Relaxed structures: CaCo2Si2

In CaCo2Si2, every Si atom was replaced by Ga, Sn or Pb. Each began in the structure of CaCo2Si2, and the atoms and the lattice relaxed within its symmetry.

CaCo2Si2 (I4/mmm), relaxed in r2SCAN (our DFT code):
{"group": "I4/mmm", "cell": {"a": 3.866, "c": 9.881}, "sites": [["Ca", "2a", 0, 0, 0], ["Co", "4d", 0, 0.5, 0.25], ["Si", "4e", 0, 0, 0.3663]]}

CaCo2Si2 (I4/mmm), relaxed in MS0 (VASP):
{"group": "I4/mmm", "cell": {"a": 3.87, "c": 9.8}, "sites": [["Ca", "2a", 0, 0, 0], ["Co", "4d", 0, 0.5, 0.25], ["Si", "4e", 0, 0, 0.3676]]}

CaCo2Si2 (I4/mmm), relaxed in HSE06 (our DFT code):
{"group": "I4/mmm", "cell": {"a": 3.871, "c": 9.77}, "sites": [["Ca", "2a", 0, 0, 0], ["Co", "4d", 0, 0.5, 0.25], ["Si", "4e", 0, 0, 0.3633]]}

CaCo2Si2 (I4/mmm), relaxed in HISS+SOC (our DFT code):
{"group": "I4/mmm", "cell": {"a": 3.874, "c": 9.657}, "sites": [["Ca", "2a", 0, 0, 0], ["Co", "4d", 0, 0.5, 0.25], ["Si", "4e", 0, 0, 0.3612]]}

CaCo2Ga2 (I4/mmm), relaxed in PBEsol (our DFT code):
{"group": "I4/mmm", "cell": {"a": 4.037, "c": 9.862}, "sites": [["Ca", "2a", 0, 0, 0], ["Co", "4d", 0, 0.5, 0.25], ["Ga", "4e", 0, 0, 0.3657]]}

CaCo2Ga2 (I4/mmm), relaxed in MS0 (VASP):
{"group": "I4/mmm", "cell": {"a": 4.074, "c": 9.754}, "sites": [["Ca", "2a", 0, 0, 0], ["Co", "4d", 0, 0.5, 0.25], ["Ga", "4e", 0, 0, 0.3616]]}

CaCo2Ga2 (I4/mmm), relaxed in HSE06 (our DFT code):
{"group": "I4/mmm", "cell": {"a": 4.191, "c": 9.431}, "sites": [["Ca", "2a", 0, 0, 0], ["Co", "4d", 0, 0.5, 0.25], ["Ga", "4e", 0, 0, 0.3532]]}

CaCo2Ga2 (I4/mmm), relaxed in HISS+SOC (our DFT code) (doubtful: it relaxed to a cell whose proportions differ from the given one's by over 8%):
{"group": "I4/mmm", "cell": {"a": 4.223, "c": 9.193}, "sites": [["Ca", "2a", 0, 0, 0], ["Co", "4d", 0, 0.5, 0.25], ["Ga", "4e", 0, 0, 0.35]]}

CaCo2Sn2 (I4/mmm), relaxed in r2SCAN (our DFT code):
{"group": "I4/mmm", "cell": {"a": 4.203, "c": 11.17}, "sites": [["Ca", "2a", 0, 0, 0], ["Co", "4d", 0, 0.5, 0.25], ["Sn", "4e", 0, 0, 0.3676]]}

CaCo2Sn2 (I4/mmm), relaxed in PBEsol (our DFT code):
{"group": "I4/mmm", "cell": {"a": 4.164, "c": 11.131}, "sites": [["Ca", "2a", 0, 0, 0], ["Co", "4d", 0, 0.5, 0.25], ["Sn", "4e", 0, 0, 0.369]]}

CaCo2Sn2 (I4/mmm), relaxed in MS0 (VASP):
{"group": "I4/mmm", "cell": {"a": 4.205, "c": 11.043}, "sites": [["Ca", "2a", 0, 0, 0], ["Co", "4d", 0, 0.5, 0.25], ["Sn", "4e", 0, 0, 0.3669]]}

CaCo2Sn2 (I4/mmm), relaxed in HSE06 (our DFT code):
{"group": "I4/mmm", "cell": {"a": 4.245, "c": 10.903}, "sites": [["Ca", "2a", 0, 0, 0], ["Co", "4d", 0, 0.5, 0.25], ["Sn", "4e", 0, 0, 0.3646]]}

CaCo2Sn2 (I4/mmm), relaxed in HISS+SOC (our DFT code):
{"group": "I4/mmm", "cell": {"a": 4.286, "c": 10.65}, "sites": [["Ca", "2a", 0, 0, 0], ["Co", "4d", 0, 0.5, 0.25], ["Sn", "4e", 0, 0, 0.3623]]}

CaCo2Pb2 (I4/mmm), relaxed in PBEsol (our DFT code):
{"group": "I4/mmm", "cell": {"a": 4.205, "c": 11.694}, "sites": [["Ca", "2a", 0, 0, 0], ["Co", "4d", 0, 0.5, 0.25], ["Pb", "4e", 0, 0, 0.3698]]}

CaCo2Pb2 (I4/mmm), relaxed in MS0 (VASP):
{"group": "I4/mmm", "cell": {"a": 4.267, "c": 11.533}, "sites": [["Ca", "2a", 0, 0, 0], ["Co", "4d", 0, 0.5, 0.25], ["Pb", "4e", 0, 0, 0.3682]]}

CaCo2Pb2 (I4/mmm), relaxed in HSE06 (our DFT code):
{"group": "I4/mmm", "cell": {"a": 4.316, "c": 11.33}, "sites": [["Ca", "2a", 0, 0, 0], ["Co", "4d", 0, 0.5, 0.25], ["Pb", "4e", 0, 0, 0.3653]]}

CaCo2Pb2 (I4/mmm), relaxed in HISS+SOC (our DFT code) (doubtful: the cells may be in different spin or electronic states, so their differences needn't come from the stated change):
{"group": "I4/mmm", "cell": {"a": 4.491, "c": 11.566}, "sites": [["Ca", "2a", 0, 0, 0], ["Co", "4d", 0, 0.5, 0.25], ["Pb", "4e", 0, 0, 0.3723]]}

CaCo2Ga2 (I4/mmm), held on the lattice of CaCo2Si2, relaxed in r2SCAN (our DFT code):
{"group": "I4/mmm", "cell": {"a": 3.866, "c": 9.883}, "sites": [["Ca", "2a", 0, 0, 0], ["Co", "4d", 0, 0.5, 0.25], ["Ga", "4e", 0, 0, 0.3723]]}

CaCo2Ga2 (I4/mmm), held on the lattice of CaCo2Si2, relaxed in PBEsol (our DFT code):
{"group": "I4/mmm", "cell": {"a": 3.845, "c": 9.812}, "sites": [["Ca", "2a", 0, 0, 0], ["Co", "4d", 0, 0.5, 0.25], ["Ga", "4e", 0, 0, 0.374]]}

CaCo2Ga2 (I4/mmm), held on the lattice of CaCo2Si2, relaxed in MS0 (VASP):
{"group": "I4/mmm", "cell": {"a": 3.87, "c": 9.8}, "sites": [["Ca", "2a", 0, 0, 0], ["Co", "4d", 0, 0.5, 0.25], ["Ga", "4e", 0, 0, 0.3702]]}

CaCo2Ga2 (I4/mmm), held on the lattice of CaCo2Si2, relaxed in HSE06 (our DFT code):
{"group": "I4/mmm", "cell": {"a": 3.871, "c": 9.772}, "sites": [["Ca", "2a", 0, 0, 0], ["Co", "4d", 0, 0.5, 0.25], ["Ga", "4e", 0, 0, 0.3688]]}

CaCo2Ga2 (I4/mmm), held on the lattice of CaCo2Si2, relaxed in HISS+SOC (our DFT code):
{"group": "I4/mmm", "cell": {"a": 3.874, "c": 9.656}, "sites": [["Ca", "2a", 0, 0, 0], ["Co", "4d", 0, 0.5, 0.25], ["Ga", "4e", 0, 0, 0.3656]]}
